Relaxed structures: Ga2AsCl

In Ga2AsCl, a fraction x of the Cl atoms was replaced by Br. Every composition used one cell of 8 atoms with 2 of these sites, and the atoms and the lattice relaxed.

Ga4As2BrCl (Pm), relaxed in LDA (GPAW):
{"group": "Pm", "cell": {"a": 5.746, "b": 3.923, "c": 9.231, "beta": 90.52}, "sites": [["As", "1a", 0.5993, 0, 0.6437], ["As", "1b", 0.4062, 0.5, 0.15], ["Br", "1b", 0.0524, 0.5, 0.8384], ["Cl", "1a", 0.9595, 0, 0.3269], ["Ga", "1a", 0.6432, 0, 0.1408], ["Ga", "1a", 0.7564, 0, 0.885], ["Ga", "1b", 0.2245, 0.5, 0.382], ["Ga", "1b", 0.3585, 0.5, 0.6333]]}

Ga4As2BrCl (Pm), relaxed in r2SCAN (VASP):
{"group": "Pm", "cell": {"a": 5.945, "b": 3.955, "c": 9.366, "beta": 90.61}, "sites": [["As", "1a", 0.5877, 0, 0.6493], ["As", "1b", 0.4161, 0.5, 0.1561], ["Br", "1b", 0.0434, 0.5, 0.8366], ["Cl", "1a", 0.9709, 0, 0.3254], ["Ga", "1a", 0.6391, 0, 0.1364], ["Ga", "1a", 0.7549, 0, 0.8837], ["Ga", "1b", 0.2284, 0.5, 0.3814], ["Ga", "1b", 0.3595, 0.5, 0.6313]]}

Ga2AsBr (Pmn21), relaxed in LDA (GPAW):
{"group": "Pmn2_1", "cell": {"a": 3.936, "b": 5.96, "c": 9.211}, "sites": [["As", "2a", 0, 0.5909, 0.3534], ["Br", "2a", 0, 0.9559, 0.6655], ["Ga", "2a", 0, 0.6383, 0.8637], ["Ga", "2a", 0, 0.7589, 0.1174]]}

Ga2AsBr (Pmn21), relaxed in r2SCAN (VASP):
{"group": "Pmn2_1", "cell": {"a": 3.967, "b": 6.142, "c": 9.385}, "sites": [["As", "2a", 0, 0.5837, 0.347], ["Br", "2a", 0, 0.9659, 0.6668], ["Ga", "2a", 0, 0.6323, 0.8684], ["Ga", "2a", 0, 0.757, 0.1178]]}

Ga2AsBr (Pmn21), relaxed in rev-vdW-DF2 (CP2K):
{"group": "Pmn2_1", "cell": {"a": 4.038, "b": 6.122, "c": 9.473}, "sites": [["As", "2a", 0, 0.5973, 0.3553], ["Br", "2a", 0, 0.9545, 0.6646], ["Ga", "2a", 0, 0.6303, 0.8628], ["Ga", "2a", 0, 0.7549, 0.1173]]}
